Relaxed structures: MgPbS2

A uniaxial stress strained MgPbS2 along [100]. Positive strain is tensile. Indices refer to the conventional cell of the ordered crystal (Pmmn). The atoms and the rest of the lattice relaxed, so that the only stress is the imposed one.

MgPbS2 (Pmmn), -2% uniaxial strain along [100], relaxed in PBEsol (VASP):
{"group": "Pmmn", "origin": 2, "cell": {"a": 3.763, "b": 5.701, "c": 8.034}, "sites": [["Mg", "2a", 0.25, 0.25, 0.3848], ["Pb", "2a", 0.25, 0.25, 0.8691], ["S", "2b", 0.25, 0.75, 0.397], ["S", "2b", 0.25, 0.75, 0.8332]]}

MgPbS2 (Pmmn), -1% uniaxial strain along [100], relaxed in PBEsol (VASP):
{"group": "Pmmn", "origin": 2, "cell": {"a": 3.802, "b": 5.696, "c": 7.996}, "sites": [["Mg", "2a", 0.25, 0.25, 0.385], ["Pb", "2a", 0.25, 0.25, 0.8696], ["S", "2b", 0.25, 0.75, 0.3967], ["S", "2b", 0.25, 0.75, 0.8331]]}

MgPbS2 (Pmmn), +1% uniaxial strain along [100], relaxed in PBEsol (VASP):
{"group": "Pmmn", "origin": 2, "cell": {"a": 3.879, "b": 5.685, "c": 7.922}, "sites": [["Mg", "2a", 0.25, 0.25, 0.3853], ["Pb", "2a", 0.25, 0.25, 0.8708], ["S", "2b", 0.25, 0.75, 0.3959], ["S", "2b", 0.25, 0.75, 0.8329]]}

MgPbS2 (Pmmn), +2% uniaxial strain along [100], relaxed in PBEsol (VASP):
{"group": "Pmmn", "origin": 2, "cell": {"a": 3.917, "b": 5.679, "c": 7.887}, "sites": [["Mg", "2a", 0.25, 0.25, 0.3855], ["Pb", "2a", 0.25, 0.25, 0.8714], ["S", "2b", 0.25, 0.75, 0.3954], ["S", "2b", 0.25, 0.75, 0.8328]]}

MgPbS2 (Pmmn), +2% uniaxial strain along [100], other dimensions held, relaxed in PBEsol (VASP):
{"group": "Pmmn", "origin": 2, "cell": {"a": 3.917, "b": 5.691, "c": 7.958}, "sites": [["Mg", "2a", 0.25, 0.25, 0.3851], ["Pb", "2a", 0.25, 0.25, 0.8702], ["S", "2b", 0.25, 0.75, 0.3955], ["S", "2b", 0.25, 0.75, 0.8325]]}
